Relaxed structures: PbO2

In PbO2 at 4.5 GPa, every Pb atom was replaced by V, Mn, Ge or Sn. Each began in the structure of PbO2, and the atoms and the lattice relaxed at 4.5 GPa within its symmetry.

PbO2 (Pnnm), at 4.5 GPa, relaxed in r2SCAN (our DFT code):
{"group": "Pnnm", "cell": {"a": 4.879, "b": 4.938, "c": 3.391}, "sites": [["O", "4g", 0.2154, 0.829, 0.5], ["Pb", "2a", 0, 0, 0]]}

PbO2 (Pnnm), at 4.5 GPa, relaxed in AM05 (VASP):
{"group": "Pnnm", "cell": {"a": 4.905, "b": 4.953, "c": 3.391}, "sites": [["O", "4g", 0.2172, 0.8318, 0.5], ["Pb", "2a", 0, 0, 0]]}

PbO2 (Pnnm), at 4.5 GPa, relaxed in LDA (CP2K):
{"group": "Pnnm", "cell": {"a": 4.755, "b": 4.86, "c": 3.318}, "sites": [["O", "4g", 0.2231, 0.8375, 0.5], ["Pb", "2a", 0, 0, 0]]}

VO2 (P42/mnm), at 4.5 GPa, spin-polarized, relaxed in r2SCAN (our DFT code):
{"group": "P4_2/mnm", "cell": {"a": 4.512, "c": 2.816}, "sites": [["O", "4f", 0.2005, 0.7995, 0.5], ["V", "2a", 0, 0, 0]]}

VO2 (P42/mnm), at 4.5 GPa, spin-polarized, relaxed in PBEsol (our DFT code):
{"group": "P4_2/mnm", "cell": {"a": 4.509, "c": 2.787}, "sites": [["O", "4f", 0.2018, 0.7982, 0.5], ["V", "2a", 0, 0, 0]]}

VO2 (P42/mnm), at 4.5 GPa, spin-polarized, relaxed in AM05 (VASP):
{"group": "P4_2/mnm", "cell": {"a": 4.517, "c": 2.787}, "sites": [["O", "4f", 0.2017, 0.7983, 0.5], ["V", "2a", 0, 0, 0]]}

VO2 (P42/mnm), at 4.5 GPa, spin-polarized, relaxed in HSE06 (our DFT code):
{"group": "P4_2/mnm", "cell": {"a": 4.496, "c": 2.837}, "sites": [["O", "4f", 0.198, 0.802, 0.5], ["V", "2a", 0, 0, 0]]}

VO2 (P42/mnm), at 4.5 GPa, spin-polarized, relaxed in LDA (CP2K):
{"group": "P4_2/mnm", "cell": {"a": 4.477, "c": 2.762}, "sites": [["O", "4f", 0.2022, 0.7978, 0.5], ["V", "2a", 0, 0, 0]]}

MnO2 (Pnnm), at 4.5 GPa, spin-polarized, relaxed in r2SCAN (our DFT code):
{"group": "Pnnm", "cell": {"a": 4.295, "b": 4.435, "c": 2.847}, "sites": [["Mn", "2a", 0, 0, 0], ["O", "4g", 0.2152, 0.8237, 0.5]]}

MnO2 (Pnnm), at 4.5 GPa, spin-polarized, relaxed in PBEsol (our DFT code):
{"group": "Pnnm", "cell": {"a": 4.251, "b": 4.457, "c": 2.823}, "sites": [["Mn", "2a", 0, 0, 0], ["O", "4g", 0.2252, 0.8318, 0.5]]}

MnO2 (Pnnm), at 4.5 GPa, spin-polarized, relaxed in AM05 (VASP):
{"group": "Pnnm", "cell": {"a": 4.261, "b": 4.468, "c": 2.825}, "sites": [["Mn", "2a", 0, 0, 0], ["O", "4g", 0.2255, 0.8321, 0.5]]}

MnO2 (Pnnm), at 4.5 GPa, spin-polarized, relaxed in LDA (CP2K):
{"group": "Pnnm", "cell": {"a": 4.204, "b": 4.431, "c": 2.8}, "sites": [["Mn", "2a", 0, 0, 0], ["O", "4g", 0.2283, 0.8337, 0.5]]}

GeO2 (Pnnm), at 4.5 GPa, relaxed in r2SCAN (our DFT code):
{"group": "Pnnm", "cell": {"a": 4.377, "b": 4.38, "c": 2.862}, "sites": [["Ge", "2a", 0, 0, 0], ["O", "4g", 0.1951, 0.8058, 0.5]]}

GeO2 (Pnnm), at 4.5 GPa, relaxed in PBEsol (our DFT code):
{"group": "Pnnm", "cell": {"a": 4.392, "b": 4.393, "c": 2.875}, "sites": [["Ge", "2a", 0, 0, 0], ["O", "4g", 0.1945, 0.8058, 0.5]]}

GeO2 (Pnnm), at 4.5 GPa, relaxed in AM05 (VASP):
{"group": "Pnnm", "cell": {"a": 4.391, "b": 4.396, "c": 2.872}, "sites": [["Ge", "2a", 0, 0, 0], ["O", "4g", 0.1949, 0.8065, 0.5]]}

GeO2 (Pnnm), at 4.5 GPa, relaxed in HSE06 (our DFT code):
{"group": "Pnnm", "cell": {"a": 4.375, "b": 4.378, "c": 2.854}, "sites": [["Ge", "2a", 0, 0, 0], ["O", "4g", 0.1948, 0.8062, 0.5]]}

GeO2 (started in Pnnm), at 4.5 GPa, relaxed in LDA (CP2K):
{"group": "P4_2/mnm", "cell": {"a": 4.337, "c": 2.844}, "sites": [["Ge", "2a", 0, 0, 0], ["O", "4f", 0.194, 0.806, 0.5]]}

SnO2 (P42/mnm), at 4.5 GPa, relaxed in r2SCAN (our DFT code):
{"group": "P4_2/mnm", "cell": {"a": 4.719, "c": 3.188}, "sites": [["O", "4f", 0.1944, 0.8056, 0.5], ["Sn", "2a", 0, 0, 0]]}

SnO2 (started in P42/mnm), at 4.5 GPa, relaxed in PBEsol (our DFT code):
{"group": "Pnnm", "cell": {"a": 4.725, "b": 4.725, "c": 3.199}, "sites": [["O", "4g", 0.1942, 0.806, 0.5], ["Sn", "2a", 0, 0, 0]]}

SnO2 (P42/mnm), at 4.5 GPa, relaxed in AM05 (VASP):
{"group": "P4_2/mnm", "cell": {"a": 4.735, "c": 3.2}, "sites": [["O", "4f", 0.194, 0.806, 0.5], ["Sn", "2a", 0, 0, 0]]}

SnO2 (P42/mnm), at 4.5 GPa, relaxed in r2SCAN0 (our DFT code):
{"group": "P4_2/mnm", "cell": {"a": 4.685, "c": 3.16}, "sites": [["O", "4f", 0.1946, 0.8054, 0.5], ["Sn", "2a", 0, 0, 0]]}

SnO2 (P42/mnm), at 4.5 GPa, relaxed in HSE06 (our DFT code):
{"group": "P4_2/mnm", "cell": {"a": 4.715, "c": 3.177}, "sites": [["O", "4f", 0.1943, 0.8057, 0.5], ["Sn", "2a", 0, 0, 0]]}

SnO2 (P42/mnm), at 4.5 GPa, relaxed in LDA (CP2K):
{"group": "P4_2/mnm", "cell": {"a": 4.655, "c": 3.174}, "sites": [["O", "4f", 0.1936, 0.8064, 0.5], ["Sn", "2a", 0, 0, 0]]}
